Relaxed structures: NaAuSe

Films of NaAuSe with (11-20) faces were cut to different thicknesses. Each has the bulk's composition, and bare surfaces. Indices refer to the conventional cell of the ordered crystal (P63/mmc). The in-plane lattice was held at the bulk's, and all atoms relaxed.

The (11-20) surface of NaAuSe (P63/mmc), 4.4 Å film, relaxed in PBEsol:
12
Lattice="8.1373 0 0 0 7.599 0 0 0 15.1936" pbc="T T F"
Se 2.034 0.024 6.111
Se 6.103 7.575 6.111
Na 0 3.799 6.869
Na 4.069 3.799 6.869
Au 2.034 1.913 7.609
Au 6.103 1.886 7.585
Au 2.034 5.713 7.585
Au 6.103 5.686 7.609
Na 0 0 8.325
Na 4.069 0 8.325
Se 2.034 3.823 9.083
Se 6.103 3.776 9.083

The (11-20) surface of NaAuSe (P63/mmc), 6.6 Å film, relaxed in PBEsol:
18
Lattice="8.1373 0 0 0 7.599 0 0 0 17.3873" pbc="T T F"
Se 2.034 1.704 6.245
Se 6.103 5.895 6.245
Na 0 3.799 6.848
Na 4.069 3.799 6.848
Au 6.103 0.63 6.977
Au 2.034 6.969 6.977
Na 0 0 8.694
Na 4.069 0 8.694
Au 2.034 2.096 8.694
Se 6.103 2.444 8.694
Se 2.034 5.155 8.694
Au 6.103 5.503 8.694
Au 6.103 0.63 10.41
Au 2.034 6.969 10.41
Na 0 3.799 10.539
Na 4.069 3.799 10.539
Se 2.034 1.704 11.142
Se 6.103 5.895 11.142

The (11-20) surface of NaAuSe (P63/mmc), 8.8 Å film, relaxed in PBEsol:
24
Lattice="8.1373 0 0 0 7.599 0 0 0 19.5809" pbc="T T F"
Se 2.034 1.895 6.172
Se 6.103 5.704 6.172
Na 0 3.799 6.751
Na 4.069 3.799 6.751
Au 6.103 0.324 7.152
Au 2.034 7.275 7.152
Au 2.034 2.137 8.633
Se 6.103 2.308 8.552
Se 2.034 5.291 8.552
Au 6.103 5.462 8.633
Na 0 0 9.291
Na 4.069 0 9.291
Na 0 3.799 10.29
Na 4.069 3.799 10.29
Au 6.103 1.663 10.948
Au 2.034 5.936 10.948
Se 2.034 1.492 11.029
Se 6.103 6.107 11.029
Au 2.034 3.476 12.429
Au 6.103 4.123 12.429
Na 0 0 12.83
Na 4.069 0 12.83
Se 6.103 1.904 13.409
Se 2.034 5.695 13.409
